Relaxed structures: ZnPt2Si2

In ZnPt2Si2, a fraction x of the Pt atoms was replaced by Pd. Every composition used one cell of 10 atoms with 4 of these sites, and the atoms and the lattice relaxed.

ZnPt2Si2 (C2/m), relaxed in r2SCAN-L (VASP):
{"group": "C2/m", "cell": {"a": 5.533, "b": 6.875, "c": 4.523, "beta": 108.55}, "sites": [["Pt", "4h", 0, 0.2048, 0.5], ["Si", "4i", 0.1128, 0.5, 0.273], ["Zn", "2a", 0, 0, 0]]}

Zn2PdPt3Si4 (C2), relaxed in PBEsol (our DFT code):
{"group": "C2", "cell": {"a": 8.891, "b": 6.832, "c": 5.459, "beta": 107.0}, "sites": [["Pd", "2b", 0, 0.9548, 0.5], ["Pt", "2a", 0, 0.0449, 0], ["Pt", "2a", 0, 0.4543, 0], ["Pt", "2b", 0, 0.5498, 0.5], ["Si", "4c", 0.1109, 0.2511, 0.7262], ["Si", "4c", 0.1138, 0.7501, 0.2244], ["Zn", "4c", 0.2491, 0.2468, 0.2546]]}

Zn2PdPt3Si4 (C2), relaxed in r2SCAN+SOC (our DFT code):
{"group": "C2", "cell": {"a": 8.953, "b": 6.837, "c": 5.489, "beta": 107.61}, "sites": [["Pd", "2b", 0, 0.9557, 0.5], ["Pt", "2a", 0, 0.0448, 0], ["Pt", "2a", 0, 0.4541, 0], ["Pt", "2b", 0, 0.5507, 0.5], ["Si", "4c", 0.1109, 0.2521, 0.7283], ["Si", "4c", 0.114, 0.7498, 0.2253], ["Zn", "4c", 0.2487, 0.2454, 0.2558]]}

ZnPdPtSi2 (C2), relaxed in r2SCAN (our DFT code):
{"group": "C2", "cell": {"a": 5.494, "b": 6.863, "c": 4.465, "beta": 107.82}, "sites": [["Pd", "2b", 0, 0.2051, 0.5], ["Pt", "2b", 0, 0.7992, 0.5], ["Si", "4c", 0.1165, 0.5017, 0.2765], ["Zn", "2a", 0, 0.9923, 0]]}

ZnPdPtSi2 (C2), relaxed in PBEsol (our DFT code):
{"group": "C2", "cell": {"a": 5.458, "b": 6.838, "c": 4.469, "beta": 108.48}, "sites": [["Pd", "2b", 0, 0.2047, 0.5], ["Pt", "2b", 0, 0.7989, 0.5], ["Si", "4c", 0.1141, 0.5013, 0.2764], ["Zn", "2a", 0, 0.9938, 0]]}

ZnPdPtSi2 (C2), relaxed in r2SCAN-L (VASP):
{"group": "C2", "cell": {"a": 5.53, "b": 6.904, "c": 4.482, "beta": 108.04}, "sites": [["Pd", "2b", 0, 0.2047, 0.5], ["Pt", "2b", 0, 0.7988, 0.5], ["Si", "4c", 0.1151, 0.5014, 0.2753], ["Zn", "2a", 0, 0.9936, 0]]}

ZnPdPtSi2 (C2), relaxed in r2SCAN+SOC (our DFT code):
{"group": "C2", "cell": {"a": 5.49, "b": 6.853, "c": 4.471, "beta": 107.9}, "sites": [["Pd", "2b", 0, 0.2054, 0.5], ["Pt", "2b", 0, 0.7996, 0.5], ["Si", "4c", 0.1159, 0.5021, 0.2763], ["Zn", "2a", 0, 0.9908, 0]]}

ZnPdPtSi2 (C2), relaxed in HSE06 (our DFT code):
{"group": "C2", "cell": {"a": 5.5, "b": 6.844, "c": 4.506, "beta": 109.32}, "sites": [["Pd", "2b", 0, 0.2064, 0.5], ["Pt", "2b", 0, 0.7994, 0.5], ["Si", "4c", 0.1142, 0.5023, 0.278], ["Zn", "2a", 0, 0.9895, 0]]}

Zn2Pd3PtSi4 (C2), relaxed in PBEsol (our DFT code):
{"group": "C2", "cell": {"a": 8.842, "b": 6.86, "c": 5.459, "beta": 107.56}, "sites": [["Pd", "2a", 0, 0.4557, 0], ["Pd", "2b", 0, 0.5483, 0.5], ["Pd", "2b", 0, 0.9504, 0.5], ["Pt", "2a", 0, 0.0489, 0], ["Si", "4c", 0.1091, 0.2499, 0.7271], ["Si", "4c", 0.1127, 0.7514, 0.2254], ["Zn", "4c", 0.2488, 0.247, 0.2565]]}

Zn2Pd3PtSi4 (C2), relaxed in r2SCAN+SOC (our DFT code):
{"group": "C2", "cell": {"a": 8.909, "b": 6.888, "c": 5.499, "beta": 108.55}, "sites": [["Pd", "2a", 0, 0.0483, 0], ["Pd", "2a", 0, 0.4498, 0], ["Pd", "2b", 0, 0.9563, 0.5], ["Pt", "2b", 0, 0.5499, 0.5], ["Si", "4c", 0.1087, 0.7495, 0.2298], ["Si", "4c", 0.1129, 0.2525, 0.727], ["Zn", "4c", 0.2484, 0.7458, 0.7582]]}

ZnPd2Si2 (C2/m), relaxed in r2SCAN-L (VASP):
{"group": "C2/m", "cell": {"a": 5.541, "b": 6.991, "c": 4.395, "beta": 107.22}, "sites": [["Pd", "4h", 0, 0.2009, 0.5], ["Si", "4i", 0.1184, 0.5, 0.2808], ["Zn", "2a", 0, 0, 0]]}

ZnPd2Si2 (C2/m), relaxed in r2SCAN+SOC (our DFT code):
{"group": "C2/m", "cell": {"a": 5.506, "b": 6.932, "c": 4.384, "beta": 107.17}, "sites": [["Pd", "4h", 0, 0.201, 0.5], ["Si", "4i", 0.1195, 0.5, 0.2813], ["Zn", "2a", 0, 0, 0]]}
